Relaxed structures: Ag2O

Biaxial strain was applied to Ag2O in the (001) plane. Positive strain is tensile. The atoms and the rest of the lattice relaxed, so that the only stress is the imposed one.

Ag2O (Pn-3m), -0.5% biaxial strain in the (001) plane, relaxed in PBEsol (VASP):
{"group": "P4_2/nnm", "origin": 2, "cell": {"a": 4.68, "c": 4.751}, "sites": [["Ag", "4f", 0, 0, 0], ["O", "2b", 0.25, 0.75, 0.75]]}

Ag2O (Pn-3m), -1% biaxial strain in the (001) plane, relaxed in PBEsol (VASP):
{"group": "P4_2/nnm", "origin": 2, "cell": {"a": 4.657, "c": 4.797}, "sites": [["Ag", "4f", 0, 0, 0], ["O", "2b", 0.25, 0.75, 0.75]]}

Ag2O (Pn-3m), -1.5% biaxial strain in the (001) plane, relaxed in PBEsol (VASP):
{"group": "P4_2/nnm", "origin": 2, "cell": {"a": 4.633, "c": 4.842}, "sites": [["Ag", "4f", 0, 0, 0], ["O", "2b", 0.25, 0.75, 0.75]]}

Ag2O (Pn-3m), -1.5% biaxial strain in the (001) plane, other dimensions held, relaxed in PBEsol (VASP):
{"group": "P4_2/nnm", "origin": 2, "cell": {"a": 4.633, "c": 4.704}, "sites": [["Ag", "4f", 0, 0, 0], ["O", "2b", 0.25, 0.75, 0.75]]}
